Relaxed structures: Pb7Se4Te3

In Pb7Se4Te3, one Se atom in 12 (site 4 of 4) was replaced by S or I. All runs used one cell of 42 atoms, in which the atoms and the lattice relaxed.

S substituting for Se (site 4 of 4) in Pb7Se4Te3 (Cm), 1 in 12, relaxed in PBEsol:
42
Lattice="6.6092 -3.8158 -0.0046 6.6132 3.8227 -0.0023 -2.2161 1.2795 25.2167" pbc="T T T"
Pb 0.046 -0.027 0.169
Pb 4.366 -0.024 0.166
Pb 8.817 0.053 0.164
S 2.2 -1.27 1.826
Se 6.608 -1.269 1.825
Se 4.407 2.551 1.828
Pb 4.364 -2.519 3.5
Pb 2.203 1.227 3.502
Pb 6.652 1.301 3.499
Se -0.021 0.012 5.22
Se 4.418 0.015 5.218
Se 8.809 -0.011 5.216
Pb 2.199 -1.269 6.923
Pb 6.606 -1.267 6.917
Pb 4.404 2.551 6.92
Te 4.397 -2.539 8.863
Te 2.198 1.275 8.865
Te 6.608 1.282 8.863
Pb -0.005 0.003 10.808
Pb 4.403 0.005 10.806
Pb 8.81 0.007 10.803
Se 2.195 -1.267 12.505
Se 6.603 -1.265 12.504
Se 4.401 2.553 12.506
Pb 4.399 -2.54 14.206
Pb 2.197 1.279 14.209
Pb 6.604 1.28 14.206
Te -0.009 0.005 16.146
Te 4.398 0.008 16.142
Te 8.806 0.01 16.14
Pb 2.195 -1.268 18.085
Pb 6.603 -1.265 18.083
Pb 4.4 2.553 18.085
Te 4.399 -2.54 20.011
Te 2.192 1.278 20.013
Te 6.602 1.285 20.011
Pb -0.008 0.005 21.965
Pb 4.399 0.007 21.965
Pb 8.807 0.009 21.962
Se 2.206 -1.274 23.653
Se 6.599 -1.245 23.65
Se 4.382 2.546 23.653

I substituting for Se (site 4 of 4) in Pb7Se4Te3 (Cm), 1 in 12, relaxed in PBEsol:
42
Lattice="6.6808 -3.8571 -0.0249 6.6639 3.8279 -0.0124 -2.2981 1.3268 25.3229" pbc="T T T"
I 2.221 -1.282 1.831
Se 6.668 -1.293 1.819
Se 4.436 2.557 1.831
Pb 4.619 -2.667 3.668
Pb 6.483 1.17 3.674
Pb 2.212 1.486 3.687
Se 0.025 -0.015 5.334
Se 4.384 -0.022 5.321
Se 8.875 0.042 5.308
Pb 6.655 -1.283 7.038
Pb 2.205 -1.273 7.079
Pb 4.422 2.563 7.05
Te 4.431 -2.558 8.952
Te 2.192 1.3 8.963
Te 6.634 1.28 8.951
Pb -0.03 0.017 10.907
Pb 4.414 0.006 10.895
Pb 8.865 0.002 10.882
Se 2.19 -1.264 12.576
Se 6.638 -1.273 12.56
Se 4.405 2.573 12.573
Pb 4.416 -2.549 14.248
Pb 6.631 1.288 14.248
Pb 2.183 1.299 14.261
Te -0.045 0.026 16.187
Te 4.403 0.017 16.178
Te 8.85 0.007 16.166
Pb 2.176 -1.256 18.086
Pb 6.627 -1.271 18.073
Pb 4.397 2.582 18.085
Te 4.393 -2.537 20.017
Te 2.174 1.311 20.028
Te 6.616 1.289 20.016
Pb -0.058 0.034 21.906
Pb 4.39 0.026 21.923
Pb 8.836 0.013 21.911
Se 6.611 -1.31 23.641
Se 2.118 -1.223 23.654
Se 4.423 2.615 23.653
Pb 4.21 -2.431 25.289
Pb 6.601 1.104 25.286
Pb 2.328 1.417 25.299
